Al3PBi2 (P3m1)

Al3PBi2 was modelled from Al3PSb2 (P3m1; itself made from AlSb by substitution) by replacing Sb by Bi.

The geometry is from r2SCAN (our DFT code, 500 eV cutoff) under symmetry constraints. Values from PBEsol (our DFT code) follow a separate relaxation.

Computing times, on virtual CPUs of a shared AMD EPYC server
Method | k-points | One run
r2SCAN (our DFT code) | 10×10×4 | 37 s on 1 CPU
PBEsol (our DFT code) | 10×10×4 | 30 s on 1 CPU
r2SCAN+D3(BJ)-ATM (our DFT code) | 10×10×4 | 30 s on 1 CPU
HSE06 (VASP) | 10×10×4 | not given
One run is the wall time to compute the 6-atom cell from scratch, at fixed geometry with those k-points, plus any analysis of its bands, orbitals and charges, which differs between methods. HSE06 (VASP) takes its exact exchange from every second k-point along each axis.

The formation energy's elemental references include orthorhombic P. For the thermal conductivity, force constants were fitted to randomly displaced supercells, with k-meshes of their own, for the phonons' Boltzmann equation with three-phonon, four-phonon and isotope scattering. The crystal is perfect, ordered and at its 0 K volume, and conduction and scattering by electrons are left out. With r2SCAN or PBEsol, half of about 90 measured crystals came within a fifth and nine in ten within a factor of 2, not counting the softest and most anharmonic, for which no value is given. Where a gap was too narrow for Born charges, long-range dipole forces are left out, which in tests changed a value by up to about 10%. A random alloy can conduct several times less than an ordered one, and tens of times less if its masses differ widely. A learned potential lacks long-range dipole forces, and is typically 10 to 25% from DFT.

Method | Formation energy (eV/atom) | Volume per atom (Å³) | Mean lattice thermal conductivity at 300 K (W/(m K)) | Bulk modulus (GPa)
r2SCAN | −0.133 | 27.93 | 13.5 | n/a
PBEsol | −0.015 | 27.72 | 9.1 | 52

It has no band gap in r2SCAN, and the states at the Fermi level are mainly Bi p.

At 0 K, r2SCAN finds no imaginary vibration at the zone centre.

data_Al3PBi2
_symmetry_space_group_name_H-M 'P3m1'
_symmetry_Int_Tables_number 156
_cell_length_a 4.282
_cell_length_b 4.282
_cell_length_c 10.554
_cell_angle_alpha 90
_cell_angle_beta 90
_cell_angle_gamma 120
loop_
_atom_site_label
_atom_site_fract_x
_atom_site_fract_y
_atom_site_fract_z
Al1 0 0 0.025
Al2 0.6667 0.3333 0.6677
Al3 0.3333 0.6667 0.3105
P1 0 0 0.2502
Bi1 0.6667 0.3333 0.9263
Bi2 0.3333 0.6667 0.5702